Computed properties of NiSn3Pb (C2221)

NiSn3Pb was derived from MnSn4 (I4/mmm) by replacing Mn by Ni, then replacing 25% of the Sn by Pb in an ordered pattern.

Method
The DFT code relaxed the cell in r2SCAN, with the DFT code's soft PAW datasets, plane waves to 500 eV, Gaussian smearing of 0.1 eV. A copy was also relaxed with PBEsol and the machine-learned potential PET-OMat-S.

Computing times, on virtual CPUs of a shared AMD EPYC server
Method | k-points | One run
r2SCAN | 8×8×8 | 3.3 min on 2 CPUs
PBEsol | 8×8×8 | 3.2 min on 1 CPU
PET-OMat-S | n/a | under 1 s on 1 CPU
One run is the wall time to compute the 10-atom cell from scratch, at fixed geometry with those k-points, plus any analysis of its bands, orbitals and charges, which differs between methods.

A machine-learned potential finds that this structure, once disturbed, distorts and gains at least 41 meV per atom. The properties listed below are for a state with no moment on Ni. The density of states is a broadened average over interpolated bands, and can be 20% or more from the value at the Fermi level itself.

Structure
The crystal is orthorhombic (C2221). Its primitive cell in extended XYZ format, in Å:
10
Lattice="-4.4726 4.4195 0 -4.4228 -4.476 0 -2.2363 2.2098 6.23" pbc="T T T"
Ni -4.426 4.373 0
Ni -4.495 0.018 0
Sn -4.46 2.196 1.462
Sn -6.672 -0.042 4.711
Sn -6.696 4.405 4.58
Sn -6.672 -0.042 1.65
Sn -2.224 -0.014 1.519
Sn -8.908 2.167 4.768
Pb -4.435 -2.252 1.718
Pb -4.46 2.196 4.512

Properties
Property | Method and value
Formation energy (eV/atom) | r2SCAN gives 0.034, PBEsol gives −0.048, PET-OMat-S gives −0.026
Volume per atom (Å³) | r2SCAN gives 24.65, PBEsol gives 24.16, PET-OMat-S gives 25.46
Density of states within 0.4 eV of E_F (states/eV per atom) | r2SCAN gives 0.48, PBEsol gives 0.50

It has no band gap in r2SCAN, and the states at the Fermi level are mainly Sn p and Ni d.

Stability
At 0 K, r2SCAN finds a vibration that is very soft or unstable. In r2SCAN it is unstable against its elements.